Relaxed structures: HfTa2C3

The amount of Nb in HfTa2C3 was varied, by putting it in place of one Ta atom (site 2 of 3) in cells of 24 and 12 atoms. In each cell the atoms and the lattice relaxed.

Nb substituting for Ta (site 2 of 3) in HfTa2C3 (P2/m), 12.5% Nb, relaxed in r2SCAN (VASP):
{"group": "C2/m", "cell": {"a": 11.065, "b": 6.394, "c": 9.572, "beta": 125.21}, "sites": [["C", "4h", 0, 0.2502, 0.5], ["C", "4i", 0.0875, 0.5, 0.8376], ["C", "4i", 0.0881, 0, 0.8366], ["C", "4i", 0.25, 0, 0.4998], ["C", "8j", 0.1685, 0.2516, 0.1653], ["Hf", "8j", 0.0815, 0.2499, 0.3299], ["Nb", "2a", 0, 0, 0], ["Ta", "2b", 0, 0.5, 0], ["Ta", "4e", 0.25, 0.25, 0], ["Ta", "4i", 0.1669, 0, 0.667], ["Ta", "4i", 0.1675, 0.5, 0.6678]]}

Nb substituting for Ta (site 2 of 3) in HfTa2C3 (P2/m), 12.5% Nb, relaxed in PBEsol (VASP):
{"group": "C2/m", "cell": {"a": 11.0, "b": 6.356, "c": 9.518, "beta": 125.22}, "sites": [["C", "4h", 0, 0.2501, 0.5], ["C", "4i", 0.0876, 0.5, 0.8377], ["C", "4i", 0.0881, 0, 0.837], ["C", "4i", 0.25, 0, 0.4998], ["C", "8j", 0.1682, 0.2512, 0.165], ["Hf", "8j", 0.0814, 0.2499, 0.3299], ["Nb", "2a", 0, 0, 0], ["Ta", "2b", 0, 0.5, 0], ["Ta", "4e", 0.25, 0.25, 0], ["Ta", "4i", 0.1669, 0, 0.6669], ["Ta", "4i", 0.1675, 0.5, 0.6677]]}

Nb substituting for Ta (site 2 of 3) in HfTa2C3 (P2/m), 25% Nb, relaxed in r2SCAN (VASP):
12
Lattice="0 3.1948 0 5.5408 0 0.0069 -0.0098 0 -7.8216" pbc="T T T"
C 3.719 0 -6.517
C 0.879 1.597 -6.542
Hf 1.841 0 -5.242
Ta 4.61 1.597 -5.217
C -0.005 0 -3.911
C 2.766 1.597 -3.907
Hf 3.69 0 -2.573
Ta 0.921 1.597 -2.598
C 1.812 0 -1.298
C 4.652 1.597 -1.272
Ta 0 0 0
Nb 2.77 1.597 0.003

Nb substituting for Ta (site 2 of 3) in HfTa2C3 (P2/m), 25% Nb, relaxed in PBEsol (VASP):
12
Lattice="0 3.1749 0 5.5065 0 0.0063 -0.009 0 -7.7785" pbc="T T T"
C 3.694 0 -6.486
C 0.877 1.587 -6.51
Hf 1.829 0 -5.213
Ta 4.58 1.587 -5.185
C -0.004 0 -3.889
C 2.749 1.587 -3.886
Hf 3.669 0 -2.559
Ta 0.917 1.587 -2.587
C 1.804 0 -1.286
C 4.62 1.587 -1.262
Ta 0 0 0
Nb 2.753 1.587 0.003
